Relaxed structures: Si

In pure Si, a fraction x of the Si atoms was replaced by C. Every composition used one cell of 8 atoms, and the atoms and the lattice relaxed.

SiC3 (Imm2), relaxed in r2SCAN (VASP):
{"group": "Imm2", "cell": {"a": 2.792, "b": 9.429, "c": 4.92}, "sites": [["C", "4d", 0, 0.0849, 0.6368], ["C", "4d", 0, 0.1399, 0.3401], ["C", "4d", 0, 0.4158, 0.6911], ["Si", "4d", 0, 0.3431, 0.3321]]}
